Relaxed structures: Sr2PtSn6

Films of Sr2PtSn6 were cut with (0001) or (10-10) faces. Each has the bulk's composition, and bare surfaces. Indices refer to the conventional cell of the ordered crystal (P-3m1). The in-plane lattice was held at the bulk's, and all atoms relaxed.

Sr2PtSn6 (P-3m1), relaxed in r2SCAN+SOC:
{"group": "P-3m1", "cell": {"a": 6.815, "c": 6.031}, "sites": [["Pt", "1a", 0, 0, 0], ["Sn", "6i", 0.1716, 0.3431, 0.6908], ["Sr", "2d", "1/3", "2/3", 0.1684]]}

The (0001) surface of Sr2PtSn6 (P-3m1), 12.0 Å film, relaxed in r2SCAN+SOC:
18
Lattice="6.8154 0 0 -3.4077 5.9023 0 0 0 22.7244" pbc="T T F"
Sn 0 2.191 6.633
Sn -1.51 4.807 6.633
Sn 1.51 4.807 6.633
Sr 3.408 1.967 7.123
Pt 0 0 8.39
Sr 0 3.935 9.75
Sn 1.767 1.02 10.122
Sn 5.048 1.02 10.122
Sn 3.408 3.862 10.122
Sn 0 2.04 12.603
Sn -1.641 4.882 12.603
Sn 1.641 4.882 12.603
Sr 3.408 1.967 12.975
Pt 0 0 14.334
Sr 0 3.935 15.602
Sn 1.898 1.096 16.091
Sn 4.918 1.096 16.091
Sn 3.408 3.711 16.091

The (10-10) surface of Sr2PtSn6 (P-3m1), 11.6 Å film, relaxed in r2SCAN:
18
Lattice="6.8097 0 0 0 6.0499 0 0 0 22.8539" pbc="T T F"
Sn 3.405 4.365 6.539
Sr 0 5.114 6.692
Sn 1.857 1.902 7.415
Sn 4.953 1.902 7.415
Pt 3.405 0.004 8.794
Sn 1.65 4.129 9.488
Sn 5.16 4.129 9.488
Sr 0 1.037 10.43
Sn 3.405 1.937 10.633
Sn 0 4.113 12.221
Sr 3.405 5.013 12.424
Sn 1.755 1.921 13.366
Sn 5.054 1.921 13.366
Pt 0 6.046 14.06
Sn 1.548 4.148 15.439
Sn 5.261 4.148 15.439
Sr 3.405 0.936 16.162
Sn 0 1.685 16.315

The (10-10) surface of Sr2PtSn6 (P-3m1), 11.6 Å film, relaxed in PBEsol:
18
Lattice="6.7223 0 0 0 6.0112 0 0 0 22.8539" pbc="T T F"
Sn 3.361 4.33 6.586
Sr 0 5.049 6.728
Sn 1.789 1.867 7.449
Sn 4.933 1.867 7.449
Pt 3.361 0.004 8.811
Sn 1.616 4.097 9.507
Sn 5.107 4.097 9.507
Sr 0 1.027 10.447
Sn 3.361 1.923 10.647
Sn 0 4.088 12.207
Sr 3.361 4.984 12.407
Sn 1.746 1.914 13.346
Sn 4.977 1.914 13.346
Pt 0 6.007 14.043
Sn 1.572 4.144 15.405
Sn 5.15 4.144 15.405
Sr 3.361 0.962 16.126
Sn 0 1.681 16.268

The (10-10) surface of Sr2PtSn6 (P-3m1), 11.6 Å film, relaxed in r2SCAN+SOC:
18
Lattice="6.8154 0 0 0 6.0312 0 0 0 22.8539" pbc="T T F"
Sn 3.408 4.365 6.536
Sr 0 5.095 6.687
Sn 1.86 1.899 7.415
Sn 4.955 1.899 7.415
Pt 3.408 0.01 8.793
Sn 1.65 4.124 9.489
Sn 5.166 4.124 9.489
Sr 0 1.041 10.428
Sn 3.408 1.931 10.638
Sn 0 4.1 12.216
Sr 3.408 4.99 12.426
Sn 1.758 1.907 13.365
Sn 5.057 1.907 13.365
Pt 0 6.022 14.061
Sn 1.548 4.132 15.439
Sn 5.268 4.132 15.439
Sr 3.408 0.936 16.167
Sn 0 1.667 16.318
